Relaxed structures: Fe3NiB2

In Fe3NiB2, one Ni atom in 4 was replaced by Zn or Ag. All runs used one cell of 24 atoms, in which the atoms and the lattice relaxed.

Fe3NiB2 (Cmcm), spin-polarized, relaxed in PBEsol (VASP):
{"group": "Cmcm", "cell": {"a": 7.0, "b": 7.145, "c": 4.139}, "sites": [["B", "8e", 0.2482, 0, 0], ["Fe", "4c", 0, 0.4158, 0.25], ["Fe", "8g", 0.1656, 0.2527, 0.75], ["Ni", "4c", 0, 0.0862, 0.25]]}

Zn substituting for Ni in Fe3NiB2 (Cmcm), 1 in 4, spin-polarized, relaxed in PBEsol (VASP):
{"group": "Imm2", "cell": {"a": 7.067, "b": 8.332, "c": 7.119}, "sites": [["B", "8e", 0.2404, 0.1354, 0.4965], ["B", "8e", 0.2484, 0.1244, 0.9997], ["Fe", "2a", 0, 0, 0.4161], ["Fe", "2b", 0, 0.5, 0.4271], ["Fe", "4c", 0.166, 0, 0.7438], ["Fe", "4c", 0.1684, 0.5, 0.7518], ["Fe", "4d", 0, 0.253, 0.586], ["Fe", "8e", 0.1666, 0.2511, 0.2499], ["Ni", "2a", 0, 0, 0.0831], ["Ni", "4d", 0, 0.2537, 0.9166], ["Zn", "2b", 0, 0.5, 0.093]]}

Ag substituting for Ni in Fe3NiB2 (Cmcm), 1 in 4, spin-polarized, relaxed in PBEsol (VASP):
{"group": "Imm2", "cell": {"a": 7.093, "b": 8.399, "c": 7.186}, "sites": [["Ag", "2b", 0, 0.5, 0.0866], ["B", "8e", 0.2391, 0.1397, 0.4975], ["B", "8e", 0.2471, 0.1255, 0.9995], ["Fe", "2a", 0, 0, 0.4186], ["Fe", "2b", 0, 0.5, 0.4308], ["Fe", "4c", 0.1636, 0, 0.7455], ["Fe", "4c", 0.1697, 0.5, 0.7485], ["Fe", "4d", 0, 0.2538, 0.5862], ["Fe", "8e", 0.167, 0.2486, 0.2516], ["Ni", "2a", 0, 0, 0.087], ["Ni", "4d", 0, 0.2437, 0.911]]}
